Relaxed structures: Pb2TiSnO6

In Pb2TiSnO6, every Sn atom was replaced by Zr, Ru or Hf. Each began in the structure of Pb2TiSnO6, and the atoms and the lattice relaxed within its symmetry.

Pb2TiZrO6 (Pmm2), relaxed in PBE:
{"group": "Pmm2", "cell": {"a": 4.022, "b": 7.965, "c": 4.5}, "sites": [["O", "1a", 0, 0, 0.5089], ["O", "1b", 0, 0.5, 0.5219], ["O", "1c", 0.5, 0, 0.0252], ["O", "1d", 0.5, 0.5, 0.9858], ["O", "2h", 0.5, 0.2389, 0.5162], ["Pb", "2g", 0, 0.2419, 0.857], ["Ti", "1c", 0.5, 0, 0.4129], ["Zr", "1d", 0.5, 0.5, 0.4184]]}

Pb2TiHfO6 (Pmm2), relaxed in PBE:
{"group": "Pmm2", "cell": {"a": 4.049, "b": 7.998, "c": 4.347}, "sites": [["Hf", "1d", 0.5, 0.5, 0.4313], ["O", "1a", 0, 0, 0.5067], ["O", "1b", 0, 0.5, 0.5128], ["O", "1c", 0.5, 0, 0.0149], ["O", "1d", 0.5, 0.5, 0.977], ["O", "2h", 0.5, 0.2397, 0.5113], ["Pb", "2g", 0, 0.2422, 0.868], ["Ti", "1c", 0.5, 0, 0.4181]]}
